CrTeBr (R3m)

This crystal was derived from CoTeBr (R3m) by replacing Co by Rh, then replacing Rh by Cr.

Method
We optimised the atoms and lattice with plane-wave rVV10 in our DFT code, keeping the symmetry. We then ran the hybrid HSE06 (our DFT code) on the result. For comparison we relaxed it with r2SCAN+rVV10 (VASP).

Computing times, on virtual CPUs of a shared AMD EPYC server
Method | k-points | One run
rVV10 (our DFT code) | 11×11×11 | 84 s on 1 CPU
MGGAC (VASP) | 11×11×11 | not given
r2SCAN+rVV10 (VASP) | 11×11×11 | not given
HSE06 (our DFT code) | 10×10×10 | 68 s on 12 CPUs
HSE06 (VASP) | 10×10×10 | not given
PBEsol+DMFT (w2dynamics) | 12×12×12 | not given
One run is the wall time to compute the 3-atom cell from scratch, at fixed geometry with those k-points, plus any analysis of its bands, orbitals and charges, which differs between methods. HSE06 (VASP) takes its exact exchange from every second k-point along each axis. DMFT's k-points and times are for primitive cells, which can have fewer atoms, and one run covers its bands and all the iterations of its loop.

Spin-orbit coupling is left out of the properties listed below, though the crystal holds Te. The formation energy's elemental references include the Br2 molecule. Bulk CrTeBr was computed with parallel spins. At its relaxed geometry under rVV10, the lower of two antiparallel starts ends within 15 meV per magnetic atom, so the true order is left open. The geometry comes from the rVV10 functional, which tends to make lattice constants too large, by up to about 3%.

Structure
The crystal is trigonal (R3m). Its primitive cell in extended XYZ format, in Å:
3
Lattice="-3.8106 0 0 1.9053 3.3 0 0 2.2 -6.4525" pbc="T T T"
Cr -1.905 3.3 -0.028
Br 0 2.2 -1.569
Te -1.905 3.3 -4.922

Cr has 3 Br at 2.69 and 3 Te at 2.70 Å.

Properties
Band gap (eV): rVV10 gives 0.74, HSE06 gives 1.04, r2SCAN+rVV10 gives 0.68
Formation energy (eV/atom): rVV10 gives −0.554, r2SCAN+rVV10 gives −0.837
Spin moment per atom (μB): rVV10 gives 1.00, HSE06 gives 1.00, r2SCAN+rVV10 gives 1.00
Volume per atom (Å³): rVV10 gives 27.05, r2SCAN+rVV10 gives 26.77
Harmonic-mean electron mass (m_e): rVV10 gives 0.740, HSE06 gives 0.651
Harmonic-mean hole mass (m_e): rVV10 gives 0.66, HSE06 gives 0.54

In rVV10 the valence edge is mainly Te p and Cr d; the conduction edge is mainly Cr d. Dynamical mean-field theory (PBEsol+DMFT in w2dynamics; U = 5.7 eV and J = 0.7 eV on Cr d; a static U of 3 eV on Br p and 2 eV on Te p) describes the paramagnet at 600 K. Such results depend on U and J, and a gap is typically 0.6 eV off. The paramagnet is an insulator, whose states are 48% Cr d just below the gap and 45% just above. It has a gap of about 0.6 eV and unscreened d moments of up to 3.6 μB.